Relaxed structures: Sn2PtS2Se4

One point defect at a time was put into Sn2PtS2Se4: S vacancy (next to 3 Sn); Se vacancy (site 2 of 4); Se vacancy (site 4 of 4). The perfect cell has 36 atoms. Its lattice was held, and the atoms relaxed.

Sn2PtS2Se4 (P3m1), relaxed in r2SCAN+rVV10:
{"group": "P3m1", "cell": {"a": 3.731, "c": 17.551}, "sites": [["Pt", "1a", 0, 0, 0.3317], ["S", "1b", "1/3", "2/3", 0.2656], ["S", "1b", "1/3", "2/3", 0.5679], ["Se", "1b", "1/3", "2/3", 0.921], ["Se", "1c", "2/3", "1/3", 0.104], ["Se", "1c", "2/3", "1/3", 0.4042], ["Se", "1c", "2/3", "1/3", 0.7419], ["Sn", "1a", 0, 0, 0.0128], ["Sn", "1a", 0, 0, 0.6509]]}

A neutral S vacancy (next to 3 Sn) in Sn2PtS2Se4 (P3m1), 36-atom cell, relaxed in r2SCAN+rVV10:
35
Lattice="7.4621 0 0 -3.731 6.4623 0 0 0 17.5509" pbc="T T T"
Se 0.007 2.15 1.374
Se 3.749 2.141 1.37
Se -1.845 5.376 1.37
Se 1.887 5.373 1.379
Se 1.968 1.018 4.454
Se 5.729 1.024 4.623
Se 4.197 4.039 4.558
Se 0.112 4.22 4.623
Sn 2.137 3.257 5.89
Sn 3.844 6.215 5.89
Sn 0.076 6.418 6.162
Sn -1.583 3.068 6.727
S 1.969 5.325 7.543
S 3.48 2.104 7.636
S -1.948 5.628 7.636
Se 1.715 1.164 10.417
Se 5.495 1.153 10.4
Se -0.116 4.359 10.4
Se 3.619 4.373 10.424
Pt 3.608 0.071 11.657
Pt 7.343 0.068 11.697
Pt 1.747 3.3 11.697
Pt 5.48 3.298 11.693
S 3.615 2.211 12.84
S -1.972 5.457 12.84
S 1.731 5.463 12.845
S -0.114 2.22 12.86
Se 1.866 1.077 15.714
Se 5.598 1.075 15.707
Se 0.002 4.308 15.707
Se 3.731 4.308 15.707
Sn -1.857 3.226 17.305
Sn 1.872 3.227 17.315
Sn -3.725 6.459 17.315
Sn 0.013 6.455 17.312

A neutral S vacancy (next to 3 Sn) in Sn2PtS2Se4 (P3m1), 36-atom cell, relaxed in rVV10:
35
Lattice="7.661 0 0 -3.8305 6.6346 0 0 0 16.9857" pbc="T T T"
Se 0.005 2.208 1.405
Se 3.86 2.192 1.401
Se -1.884 5.513 1.401
Se 1.95 5.509 1.415
Se 2.034 1.037 4.242
Se 5.905 1.069 4.439
Se 4.322 4.139 4.368
Se 0.111 4.303 4.439
Sn 2.208 3.331 5.711
Sn 3.965 6.374 5.711
Sn 0.099 6.577 5.979
Sn -1.63 3.152 6.621
S 2.025 5.465 7.398
S 3.575 2.145 7.498
S -1.985 5.784 7.498
Se 1.739 1.207 10.023
Se 5.637 1.189 9.997
Se -0.127 4.476 9.997
Se 3.707 4.494 10.029
Pt 3.693 0.079 11.262
Pt 7.529 0.074 11.315
Pt 1.785 3.394 11.315
Pt 5.619 3.391 11.306
S -0.123 2.283 12.487
S 3.703 2.274 12.46
S -2.033 5.608 12.46
S 1.762 5.617 12.465
Se 1.911 1.108 15.118
Se 5.739 1.107 15.104
Se -0.004 4.429 15.104
Se 3.822 4.428 15.104
Sn -1.907 3.312 16.727
Sn 1.919 3.316 16.748
Sn -3.827 6.632 16.748
Sn 0.016 6.625 16.744

A neutral Se vacancy (site 2 of 4) in Sn2PtS2Se4 (P3m1), 36-atom cell, relaxed in r2SCAN+rVV10:
35
Lattice="7.4621 0 0 -3.731 6.4623 0 0 0 17.5509" pbc="T T T"
Sn -0.013 0.274 0.304
Se 3.718 2.128 1.37
Se -1.751 5.098 1.443
Se 1.725 5.098 1.443
Se 1.845 1.012 4.499
Se 5.591 1.012 4.499
Se -0.013 4.219 4.518
Se 3.718 4.242 4.518
Sn 1.851 3.169 6.116
Sn 5.585 3.169 6.116
Sn -0.013 6.395 6.091
Sn 3.718 6.399 6.109
S -0.013 2.09 7.57
S 3.718 2.087 7.558
S -1.874 5.338 7.564
S 1.847 5.338 7.564
Se 1.852 1.134 10.468
Se 5.584 1.134 10.468
Se -0.013 4.362 10.465
Se 3.718 4.358 10.467
Pt -0.013 0.056 11.739
Pt 3.718 0.058 11.738
Pt -1.878 3.286 11.742
Pt 1.852 3.286 11.742
S -0.013 2.202 12.902
S 3.718 2.214 12.908
S -1.874 5.445 12.899
S 1.848 5.445 12.899
Se -0.013 4.297 15.681
Se 1.854 1.091 15.793
Se 5.582 1.091 15.793
Se 3.718 4.698 15.773
Sn 2.003 3.31 17.116
Sn 5.433 3.31 17.116
Sn -0.013 6.423 17.372

A neutral Se vacancy (site 2 of 4) in Sn2PtS2Se4 (P3m1), 36-atom cell, relaxed in rVV10:
35
Lattice="7.661 0 0 -3.8305 6.6346 0 0 0 16.9857" pbc="T T T"
Sn -0.013 0.27 0.4
Se 3.817 2.204 1.406
Se -1.775 5.223 1.495
Se 1.748 5.223 1.495
Se 1.871 1.019 4.277
Se 5.763 1.019 4.277
Se -0.013 4.259 4.313
Se 3.817 4.329 4.324
Sn -0.013 6.539 5.879
Sn 3.817 6.547 5.942
Sn 1.901 3.23 5.957
Sn 5.734 3.23 5.957
S -0.013 2.123 7.439
S 3.817 2.117 7.409
S -1.918 5.474 7.418
S 1.891 5.474 7.418
Se 1.903 1.18 10.058
Se 5.732 1.18 10.058
Se -0.013 4.49 10.055
Se 3.817 4.486 10.056
Pt -0.013 0.074 11.339
Pt 3.817 0.075 11.338
Pt -1.927 3.386 11.347
Pt 1.901 3.386 11.347
S -0.013 2.273 12.513
S 3.817 2.286 12.523
S -1.923 5.608 12.51
S 1.896 5.608 12.51
Se -0.013 4.442 15.077
Se 1.868 1.125 15.229
Se 5.766 1.125 15.229
Se 3.817 4.844 15.184
Sn 2.055 3.421 16.531
Sn 5.579 3.421 16.531
Sn -0.013 6.623 16.811

A neutral Se vacancy (site 4 of 4) in Sn2PtS2Se4 (P3m1), 36-atom cell, relaxed in r2SCAN+rVV10:
35
Lattice="7.4621 0 0 -3.731 6.4623 0 0 0 17.5509" pbc="T T T"
Se -0.01 2.009 1.323
Se 3.73 2.009 1.323
Se 1.86 4.857 1.326
Se -1.871 5.283 1.43
Se 1.86 1.083 4.531
Se 5.591 1.063 4.525
Se -0.007 4.301 4.533
Se 3.727 4.301 4.533
Sn 3.726 0.005 6.126
Sn 7.456 0.005 6.126
Sn 1.86 3.234 6.134
Sn 5.591 3.23 6.125
S -0.008 2.166 7.586
S 3.728 2.166 7.586
S -1.871 5.397 7.58
S 1.86 5.394 7.589
Se 1.86 1.204 10.48
Se 5.591 1.224 10.495
Se -0.015 4.43 10.498
Se 3.735 4.43 10.498
Pt -0.005 0.131 11.755
Pt 3.725 0.131 11.755
Pt -1.871 3.366 11.794
Pt 1.86 3.359 11.76
S 0.009 2.275 12.941
S 3.711 2.275 12.941
S -1.871 5.549 12.922
S 1.86 5.508 12.913
Se 5.591 0.986 15.742
Se -0.135 4.46 15.668
Se 3.855 4.46 15.668
Sn 1.86 2.829 16.767
Sn 5.591 3.143 17.292
Sn 0.149 6.26 17.535
Sn 3.571 6.26 17.535

A neutral Se vacancy (site 4 of 4) in Sn2PtS2Se4 (P3m1), 36-atom cell, relaxed in rVV10:
35
Lattice="7.661 0 0 -3.8305 6.6346 0 0 0 16.9857" pbc="T T T"
Sn 0.154 6.379 0.006
Sn 3.666 6.379 0.006
Se 0.024 2.027 1.33
Se 3.795 2.027 1.33
Se 1.91 4.928 1.347
Se -1.921 5.371 1.478
Se 1.91 1.128 4.343
Se 5.74 1.092 4.324
Se -0.004 4.42 4.343
Se 3.823 4.42 4.343
Sn -0.007 0.023 5.965
Sn 3.826 0.023 5.965
Sn -1.921 3.33 5.961
Sn 1.91 3.337 5.986
S -1.921 5.563 7.447
S -0.011 2.25 7.459
S 3.83 2.25 7.459
S 1.91 5.562 7.465
Se 1.91 1.254 10.065
Se 5.74 1.277 10.086
Se -0.014 4.567 10.086
Se 3.834 4.567 10.086
Pt -0.006 0.154 11.352
Pt 3.825 0.154 11.352
Pt -1.921 3.477 11.394
Pt 1.91 3.468 11.358
S -1.921 5.726 12.525
S 1.91 5.67 12.519
S 0.01 2.356 12.555
S 3.809 2.356 12.555
Se 5.74 0.975 15.146
Se -0.157 4.559 15.058
Se 3.977 4.559 15.058
Sn 1.91 2.884 16.087
Sn 5.74 3.174 16.727
